Crystal record: SrCaMg4In2Sn2 (Amm2)

This crystal was built from SrMg2GaSn (I4mm) by replacing 50% of the Sr by Ca in an ordered pattern, then replacing Ga by In.

Our DFT code relaxed the cell in r2SCAN, with our DFT code's soft PAW datasets, plane waves to 500 eV, Gaussian smearing of 0.1 eV. A copy was also relaxed with PBEsol (our DFT code) and the machine-learned potential PET-MAD-S 1.6.

Computing times, on virtual CPUs of a shared AMD EPYC server
Method | k-points | One run
r2SCAN (our DFT code) | 5×5×5 | 82 s on 1 CPU
r2SCAN (VASP) | 5×5×5 | not given
PBEsol (our DFT code) | 5×5×5 | 47 s on 1 CPU
r2SCAN+D3(BJ) (VASP) | 5×5×5 | not given
HSE06 (our DFT code) | 5×5×5 | 58 s on 6 CPUs
HSE12 (our DFT code) | 5×5×5 | 70 s on 6 CPUs
PET-MAD-S 1.6 | n/a | under 1 s on 1 CPU
One run is the wall time to compute the 10-atom cell from scratch, at fixed geometry with those k-points, plus any analysis of its bands, orbitals and charges, which differs between methods.

The density of states is a broadened average over interpolated bands, and can be 20% or more from the value at the Fermi level itself.

data_SrCaMg4In2Sn2
_symmetry_space_group_name_H-M 'Amm2'
_symmetry_Int_Tables_number 38
_cell_length_a 6.568
_cell_length_b 6.574
_cell_length_c 12.632
_cell_angle_alpha 90
_cell_angle_beta 90
_cell_angle_gamma 90
loop_
_atom_site_label
_atom_site_fract_x
_atom_site_fract_y
_atom_site_fract_z
Mg1 0.2498 0.2503 0.248
In1 0.5 0 0.1099
In2 0 0 0.6098
Ca1 0 0 0.9951
Sr1 0.5 0 0.4951
Sn1 0 0 0.387
Sn2 0.5 0 0.8874

Formation energy (eV/atom): r2SCAN gives −0.439, PBEsol gives −0.385, PET-MAD-S 1.6 gives −0.437
Volume per atom (Å³): r2SCAN gives 27.27, PBEsol gives 26.68, PET-MAD-S 1.6 gives 27.37
Bulk modulus (GPa): PBEsol gives 42, PET-MAD-S 1.6 gives 39
Density of states at E_F (states/eV per atom): r2SCAN gives 0.25, PBEsol gives 0.28
Shear modulus (GPa): PBEsol gives 27, PET-MAD-S 1.6 gives 24
Debye temperature from elasticity (K): PBEsol gives 275, PET-MAD-S 1.6 gives 262

It has no band gap in r2SCAN, and the states at the Fermi level are mainly In p and Sn p. It has none in HSE06 or HSE12 either.

At 0 K, r2SCAN finds no imaginary vibration at the zone centre.